Relaxed structures: Al4GaNPAs3

In Al4GaNPAs3, every Ga atom was replaced by B or In. Each began in the structure of Al4GaNPAs3, and the atoms and the lattice relaxed within its symmetry.

Al4GaNPAs3 (Cm), relaxed in r2SCAN+SOC:
{"group": "Cm", "cell": {"a": 12.613, "b": 3.843, "c": 9.322, "beta": 120.37}, "sites": [["Al", "2a", 0.1344, 0.5, 0.406], ["Al", "2a", 0.1926, 0, 0.8127], ["Al", "2a", 0.3038, 0.5, 0.2411], ["Al", "2a", 0.4999, 0.5, 0.9946], ["As", "2a", 0.0077, 0, 0.2597], ["As", "2a", 0.0924, 0.5, 0.6393], ["As", "2a", 0.3899, 0, 0.827], ["Ga", "2a", 0.3753, 0, 0.5558], ["N", "2a", 0.2951, 0.5, 0.4379], ["P", "2a", 0.2089, 0, 0.0759]]}

Al4GaNPAs3 (Cm), relaxed in LC-ωPBE:
{"group": "Cm", "cell": {"a": 12.487, "b": 3.78, "c": 9.233, "beta": 120.21}, "sites": [["Al", "2a", 0.1345, 0.5, 0.4069], ["Al", "2a", 0.1927, 0, 0.8126], ["Al", "2a", 0.3047, 0.5, 0.2417], ["Al", "2a", 0.4993, 0.5, 0.9938], ["As", "2a", 0.0077, 0, 0.2587], ["As", "2a", 0.0911, 0.5, 0.6386], ["As", "2a", 0.3892, 0, 0.8251], ["Ga", "2a", 0.3756, 0, 0.5564], ["N", "2a", 0.2967, 0.5, 0.4405], ["P", "2a", 0.2085, 0, 0.0756]]}

Al4BNPAs3 (Cm), unstable to distortion according to a learned potential, relaxed in PBEsol:
{"group": "Cm", "cell": {"a": 12.29, "b": 3.72, "c": 9.061, "beta": 120.87}, "sites": [["Al", "2a", 0.1424, 0.5, 0.4172], ["Al", "2a", 0.1852, 0, 0.8053], ["Al", "2a", 0.3129, 0.5, 0.2594], ["Al", "2a", 0.4971, 0.5, 0.9793], ["As", "2a", 0.0103, 0, 0.2541], ["As", "2a", 0.0667, 0.5, 0.6275], ["As", "2a", 0.3798, 0, 0.7935], ["B", "2a", 0.3802, 0, 0.567], ["N", "2a", 0.3111, 0.5, 0.4661], ["P", "2a", 0.2141, 0, 0.0806]]}

Al4BNPAs3 (Cm), unstable to distortion according to a learned potential, relaxed in r2SCAN+SOC:
{"group": "Cm", "cell": {"a": 12.298, "b": 3.766, "c": 9.067, "beta": 120.87}, "sites": [["Al", "2a", 0.14, 0.5, 0.4134], ["Al", "2a", 0.1849, 0, 0.8043], ["Al", "2a", 0.3114, 0.5, 0.2561], ["Al", "2a", 0.4972, 0.5, 0.9807], ["As", "2a", 0.0105, 0, 0.255], ["As", "2a", 0.0693, 0.5, 0.6298], ["As", "2a", 0.3814, 0, 0.7976], ["B", "2a", 0.3838, 0, 0.5726], ["N", "2a", 0.3081, 0.5, 0.4613], ["P", "2a", 0.2134, 0, 0.0791]]}

Al4BNPAs3 (Cm), unstable to distortion according to a learned potential, relaxed in HSE06:
{"group": "Cm", "cell": {"a": 12.288, "b": 3.742, "c": 9.064, "beta": 120.79}, "sites": [["Al", "2a", 0.141, 0.5, 0.4146], ["Al", "2a", 0.1847, 0, 0.8048], ["Al", "2a", 0.312, 0.5, 0.2574], ["Al", "2a", 0.4972, 0.5, 0.98], ["As", "2a", 0.0106, 0, 0.2546], ["As", "2a", 0.0684, 0.5, 0.6291], ["As", "2a", 0.3807, 0, 0.796], ["B", "2a", 0.3825, 0, 0.5706], ["N", "2a", 0.3093, 0.5, 0.4632], ["P", "2a", 0.2135, 0, 0.0797]]}

Al4BNPAs3 (Cm), unstable to distortion according to a learned potential, relaxed in LC-ωPBE:
{"group": "Cm", "cell": {"a": 12.178, "b": 3.678, "c": 8.996, "beta": 120.53}, "sites": [["Al", "2a", 0.14, 0.5, 0.4151], ["Al", "2a", 0.1856, 0, 0.8051], ["Al", "2a", 0.3126, 0.5, 0.257], ["Al", "2a", 0.4971, 0.5, 0.9803], ["As", "2a", 0.0103, 0, 0.2535], ["As", "2a", 0.0687, 0.5, 0.6298], ["As", "2a", 0.381, 0, 0.7963], ["B", "2a", 0.3823, 0, 0.5703], ["N", "2a", 0.3095, 0.5, 0.4638], ["P", "2a", 0.213, 0, 0.0788]]}

Al4InNPAs3 (Cm), relaxed in PBEsol:
{"group": "Cm", "cell": {"a": 12.723, "b": 3.906, "c": 9.426, "beta": 119.57}, "sites": [["Al", "2a", 0.0019, 0, 0.0028], ["Al", "2a", 0.1298, 0.5, 0.4004], ["Al", "2a", 0.1969, 0, 0.8162], ["Al", "2a", 0.2979, 0.5, 0.2312], ["As", "2a", 0.0049, 0, 0.2631], ["As", "2a", 0.1051, 0.5, 0.6453], ["As", "2a", 0.3962, 0, 0.8429], ["In", "2a", 0.3748, 0, 0.5524], ["N", "2a", 0.2854, 0.5, 0.4224], ["P", "2a", 0.207, 0, 0.0733]]}

Al4InNPAs3 (Cm), relaxed in r2SCAN+SOC:
{"group": "Cm", "cell": {"a": 12.735, "b": 3.911, "c": 9.435, "beta": 119.42}, "sites": [["Al", "2a", 0.0021, 0, 0.0032], ["Al", "2a", 0.1293, 0.5, 0.4002], ["Al", "2a", 0.1975, 0, 0.8157], ["Al", "2a", 0.2975, 0.5, 0.2306], ["As", "2a", 0.005, 0, 0.2629], ["As", "2a", 0.1056, 0.5, 0.646], ["As", "2a", 0.3969, 0, 0.8444], ["In", "2a", 0.3752, 0, 0.5535], ["N", "2a", 0.2844, 0.5, 0.4212], ["P", "2a", 0.2065, 0, 0.0722]]}

Al4InNPAs3 (Cm), relaxed in HSE06:
{"group": "Cm", "cell": {"a": 12.731, "b": 3.907, "c": 9.432, "beta": 119.4}, "sites": [["Al", "2a", 0.002, 0, 0.003], ["Al", "2a", 0.1298, 0.5, 0.4002], ["Al", "2a", 0.1974, 0, 0.816], ["Al", "2a", 0.2974, 0.5, 0.231], ["As", "2a", 0.005, 0, 0.2629], ["As", "2a", 0.1053, 0.5, 0.6456], ["As", "2a", 0.3966, 0, 0.8437], ["In", "2a", 0.375, 0, 0.553], ["N", "2a", 0.2851, 0.5, 0.422], ["P", "2a", 0.2065, 0, 0.0725]]}

Al4InNPAs3 (Cm), relaxed in LC-ωPBE:
{"group": "Cm", "cell": {"a": 12.6, "b": 3.852, "c": 9.336, "beta": 119.33}, "sites": [["Al", "2a", 0.2016, 0, 0.7686], ["Al", "2a", 0.3027, 0.5, 0.1847], ["Al", "2a", 0.3705, 0, 0.5989], ["Al", "2a", 0.4987, 0.5, 0.998], ["As", "2a", 0.104, 0.5, 0.1579], ["As", "2a", 0.3962, 0, 0.3549], ["As", "2a", 0.4949, 0.5, 0.7379], ["In", "2a", 0.1245, 0.5, 0.4458], ["N", "2a", 0.2133, 0, 0.5754], ["P", "2a", 0.2937, 0.5, 0.9278]]}

Al4InNPAs3 (Cm), held on the lattice of Al4GaNPAs3, relaxed in r2SCAN:
{"group": "Cm", "cell": {"a": 12.614, "b": 3.843, "c": 9.322, "beta": 120.37}, "sites": [["Al", "2a", 0.0021, 0, 0.0032], ["Al", "2a", 0.1296, 0.5, 0.4009], ["Al", "2a", 0.1975, 0, 0.8165], ["Al", "2a", 0.2985, 0.5, 0.2316], ["As", "2a", 0.0043, 0, 0.2622], ["As", "2a", 0.105, 0.5, 0.6449], ["As", "2a", 0.396, 0, 0.8429], ["In", "2a", 0.3751, 0, 0.5532], ["N", "2a", 0.285, 0.5, 0.422], ["P", "2a", 0.2069, 0, 0.0726]]}

Al4InNPAs3 (Cm), held on the lattice of Al4GaNPAs3, relaxed in PBEsol:
{"group": "Cm", "cell": {"a": 12.606, "b": 3.838, "c": 9.317, "beta": 120.54}, "sites": [["Al", "2a", 0.201, 0, 0.7676], ["Al", "2a", 0.3031, 0.5, 0.183], ["Al", "2a", 0.3698, 0, 0.5989], ["Al", "2a", 0.498, 0.5, 0.9972], ["As", "2a", 0.1048, 0.5, 0.1588], ["As", "2a", 0.3955, 0, 0.3559], ["As", "2a", 0.4959, 0.5, 0.7377], ["In", "2a", 0.1252, 0.5, 0.4477], ["N", "2a", 0.214, 0, 0.5768], ["P", "2a", 0.2927, 0.5, 0.9263]]}

Al4InNPAs3 (Cm), held on the lattice of Al4GaNPAs3, relaxed in r2SCAN+SOC:
{"group": "Cm", "cell": {"a": 12.613, "b": 3.843, "c": 9.322, "beta": 120.37}, "sites": [["Al", "2a", 0.0021, 0, 0.0031], ["Al", "2a", 0.1296, 0.5, 0.4009], ["Al", "2a", 0.1974, 0, 0.8164], ["Al", "2a", 0.2986, 0.5, 0.2317], ["As", "2a", 0.0043, 0, 0.2622], ["As", "2a", 0.1049, 0.5, 0.6449], ["As", "2a", 0.396, 0, 0.8429], ["In", "2a", 0.3751, 0, 0.5532], ["N", "2a", 0.285, 0.5, 0.4221], ["P", "2a", 0.2069, 0, 0.0726]]}

Al4InNPAs3 (Cm), held on the lattice of Al4GaNPAs3, relaxed in HSE06:
{"group": "Cm", "cell": {"a": 12.614, "b": 3.838, "c": 9.324, "beta": 120.33}, "sites": [["Al", "2a", 0.002, 0, 0.0031], ["Al", "2a", 0.1302, 0.5, 0.4009], ["Al", "2a", 0.1974, 0, 0.8168], ["Al", "2a", 0.2984, 0.5, 0.232], ["As", "2a", 0.0042, 0, 0.2622], ["As", "2a", 0.1047, 0.5, 0.6444], ["As", "2a", 0.3957, 0, 0.8421], ["In", "2a", 0.3749, 0, 0.5527], ["N", "2a", 0.2857, 0.5, 0.4228], ["P", "2a", 0.2068, 0, 0.0729]]}

Al4InNPAs3 (Cm), held on the lattice of Al4GaNPAs3, relaxed in LC-ωPBE:
{"group": "Cm", "cell": {"a": 12.487, "b": 3.78, "c": 9.233, "beta": 120.22}, "sites": [["Al", "2a", 0.0014, 0, 0.0023], ["Al", "2a", 0.13, 0.5, 0.4018], ["Al", "2a", 0.1975, 0, 0.8164], ["Al", "2a", 0.2994, 0.5, 0.2324], ["As", "2a", 0.0043, 0, 0.2613], ["As", "2a", 0.1034, 0.5, 0.644], ["As", "2a", 0.3952, 0, 0.8406], ["In", "2a", 0.3755, 0, 0.5539], ["N", "2a", 0.287, 0.5, 0.425], ["P", "2a", 0.2064, 0, 0.0723]]}
